Relaxed structures: Ag

In pure Ag, every Ag atom was replaced by Ti or Co. Each began in the structure of Ag, and the atoms and the lattice relaxed within its symmetry.

Ti (I4/mmm), unstable to distortion according to a learned potential, relaxed in PBE (VASP):
{"group": "I4/mmm", "cell": {"a": 3.411, "c": 2.948}, "sites": [["Ti", "2a", 0, 0, 0]]}

Co (I4/mmm), spin-polarized, unstable to distortion according to a learned potential, relaxed in PBE (VASP):
{"group": "I4/mmm", "cell": {"a": 2.885, "c": 2.653}, "sites": [["Co", "2a", 0, 0, 0]]}
